InZn2 (R-3m)

This crystal was modelled from InGa2 (R-3m) by replacing Ga by Zn.

Our DFT code relaxed the cell in r2SCAN, with our DFT code's soft PAW datasets, plane waves to 500 eV, Gaussian smearing of 0.1 eV. A copy was also relaxed with the hybrid HSE06 (our DFT code).

Computing times, on virtual CPUs of a shared AMD EPYC server
Method | k-points | One run
r2SCAN (our DFT code) | 10×10×10 | 21 s on 1 CPU
r2SCAN+SOC (our DFT code) | 10×10×10 | 46 s on 1 CPU
OFR2 (VASP) | 10×10×10 | not given
HSE06 (our DFT code) | 8×8×8 | 36 s on 2 CPUs
HSE12s (our DFT code) | 8×8×8 | 38 s on 2 CPUs
One run is the wall time to compute the 3-atom cell from scratch, at fixed geometry with those k-points, plus any analysis of its bands, orbitals and charges, which differs between methods.

A machine-learned potential finds that this structure, once disturbed, distorts and gains at least 67 meV per atom. The plasma energy is the unscreened one, from the bands' slopes on the Fermi surface, which was sampled on a fine grid of its own, and not on the k-mesh. It is not the plasmon's energy, which is shifted by transitions between bands. Among metals that have been measured, Drude fits to optical data mostly come within 10% of such values for simple and noble metals. They are up to about 40% lower for transition metals and their compounds, and lower still for strongly correlated ones. The mean over directions is a root mean square. The product ρλ of resistivity and mean free path follows from the Fermi surface alone, which was sampled on a fine grid of its own, and not on the k-mesh. It assumes one mean free path λ for all electrons, and gives neither ρ nor λ by itself. The smaller it is, the less resistivity a thin film's or wire's surfaces add. As a guide to real films it is rough: among metals that have been measured, fits to resistivity against thickness match it for some, and are larger for most, at times tenfold. The mean over directions is a harmonic one. HSE06 tends to make a metal's bands too wide and its moments too large, so a GGA is often nearer to measurement.

The crystal is trigonal (R-3m). Its primitive cell in POSCAR format:
InZn2
1.0
2.0513 1.1843 4.229
-2.0513 1.1843 4.229
0 -2.3687 4.229
Zn In
2 1
Direct
0.216 0.216 0.216
0.784 0.784 0.784
0 0 0

Formation energy (eV/atom): r2SCAN gives 0.165, HSE06 gives 0.177
Volume per atom (Å³): r2SCAN gives 20.55, HSE06 gives 21.41
Drude plasma energy (mean over directions), in eV: r2SCAN gives 8.21
Resistivity times mean free path, ρλ (mean over directions), in 10⁻¹⁶ Ω m²: r2SCAN gives 9.5

It has no band gap in r2SCAN. It has none in HSE06 or HSE12s either. Local-orbital LDA in the program SIESTA disagrees on the formation energy, giving 0.323 eV/atom.

At 0 K, PBEsol in our DFT code finds it unstable against strain. In r2SCAN it is unstable against its elements.